Computed properties of Sn2AuI7 (P-1)

This crystal was modelled from Pb2AuI7 (P-1) by replacing Pb by Sn.

Method
Structure relaxed by r2SCAN in our DFT code. Also run on that structure: the hybrid HSE06 (our DFT code). Relaxed separately: PBEsol (our DFT code) and the machine-learned potential MACE-MPA-0+D3(BJ).

Computing times, on virtual CPUs of a shared AMD EPYC server
Method | k-points | One run
r2SCAN (our DFT code) | 6×4×2 | 1.9 min on 1 CPU
PBEsol (our DFT code) | 6×4×2 | 67 s on 1 CPU
LAK (VASP) | 6×4×2 | not given
HSE06 (our DFT code) | 3×2×1 | 57 s on 1 CPU
MACE-MPA-0+D3(BJ) | n/a | under 1 s on 1 CPU
One run is the wall time to compute the 10-atom cell from scratch, at fixed geometry with those k-points, plus any analysis of its bands, orbitals and charges, which differs between methods.

Spin-orbit coupling is left out of the properties listed below, though the crystal holds I. The formation energy's elemental references include the I2 molecule.

Structure
Triclinic, P-1 (No. 2), with a = 4.635 Å, b = 7.554 Å, c = 12.382 Å, α = 75.8°, β = 82.3°, γ = 74.0°
I 1b (0, 0, 1/2), 2i (0.984, 0.100, 0.1926), 2i (0.231, 0.287, 0.8963), 2i (0.310, 0.478, 0.3634)
Au 1a (0, 0, 0)
Sn 2i (0.273, 0.229, 0.6398)

Sn has 7 I at 2.98 to 3.74 Å; Au has 4 I at 2.65 to 2.66 Å.

Stability
At 0 K, r2SCAN finds a vibration that is very soft or unstable.

Properties
Property | r2SCAN | HSE06 | PBEsol | MACE-MPA-0+D3(BJ)
Band gap (eV) | 0.82 | 1.16 | 0.62 | n/a
Formation energy (eV/atom) | −0.511 | n/a | −0.540 | −0.647
Volume per atom (Å³) | 40.30 | n/a | 36.72 | 37.71
Bulk modulus (GPa) | n/a | n/a | 15 | 14
Shear modulus (GPa) | n/a | n/a | 9 | 7
Debye temperature from elasticity (K) | n/a | n/a | 119 | 108

In r2SCAN the valence edge is mainly I p; the conduction edge is mainly I p and Au d.